Relaxed structures: Sn2Ge3Se3Te2

In Sn2Ge3Se3Te2, every Ge atom was replaced by Zn, Cd or Pb. Each began in the structure of Sn2Ge3Se3Te2, and the atoms and the lattice relaxed within its symmetry.

Sn2Ge3Se3Te2 (R-3m), unstable to distortion according to a learned potential, relaxed in PBEsol (VASP):
{"group": "R-3m", "cell": {"a": 4.138, "c": 50.758}, "sites": [["Ge", "3b", 0, 0, 0.5], ["Ge", "6c", 0, 0, 0.0987], ["Se", "3a", 0, 0, 0], ["Se", "6c", 0, 0, 0.4023], ["Sn", "6c", 0, 0, 0.2987], ["Te", "6c", 0, 0, 0.2007]]}

Sn2Zn3Se3Te2 (R-3m), unstable to distortion according to a learned potential, relaxed in PBEsol (VASP):
{"group": "R-3m", "cell": {"a": 4.036, "c": 49.166}, "sites": [["Se", "3a", 0, 0, 0], ["Se", "6c", 0, 0, 0.4061], ["Sn", "6c", 0, 0, 0.2966], ["Te", "6c", 0, 0, 0.1999], ["Zn", "3b", 0, 0, 0.5], ["Zn", "6c", 0, 0, 0.1017]]}

Sn2Cd3Se3Te2 (R-3m), unstable to distortion according to a learned potential, relaxed in PBEsol (VASP):
{"group": "R-3m", "cell": {"a": 4.203, "c": 50.597}, "sites": [["Cd", "3b", 0, 0, 0.5], ["Cd", "6c", 0, 0, 0.098], ["Se", "3a", 0, 0, 0], ["Se", "6c", 0, 0, 0.401], ["Sn", "6c", 0, 0, 0.2993], ["Te", "6c", 0, 0, 0.2014]]}

Sn2Pb3Se3Te2 (R-3m), relaxed in PBEsol (VASP):
{"group": "R-3m", "cell": {"a": 4.367, "c": 53.486}, "sites": [["Pb", "3b", 0, 0, 0.5], ["Pb", "6c", 0, 0, 0.0934], ["Se", "3a", 0, 0, 0], ["Se", "6c", 0, 0, 0.3945], ["Sn", "6c", 0, 0, 0.3028], ["Te", "6c", 0, 0, 0.2032]]}

Sn2Cd3Se3Te2 (R-3m), held on the lattice of Sn2Ge3Se3Te2, relaxed in r2SCAN (VASP):
{"group": "R-3m", "cell": {"a": 4.186, "c": 51.281}, "sites": [["Cd", "3b", 0, 0, 0.5], ["Cd", "6c", 0, 0, 0.0981], ["Se", "3a", 0, 0, 0], ["Se", "6c", 0, 0, 0.4009], ["Sn", "6c", 0, 0, 0.2994], ["Te", "6c", 0, 0, 0.2014]]}

Sn2Cd3Se3Te2 (R-3m), held on the lattice of Sn2Ge3Se3Te2, relaxed in PBEsol (VASP):
{"group": "R-3m", "cell": {"a": 4.137, "c": 50.761}, "sites": [["Cd", "3b", 0, 0, 0.5], ["Cd", "6c", 0, 0, 0.098], ["Se", "3a", 0, 0, 0], ["Se", "6c", 0, 0, 0.401], ["Sn", "6c", 0, 0, 0.2993], ["Te", "6c", 0, 0, 0.2014]]}
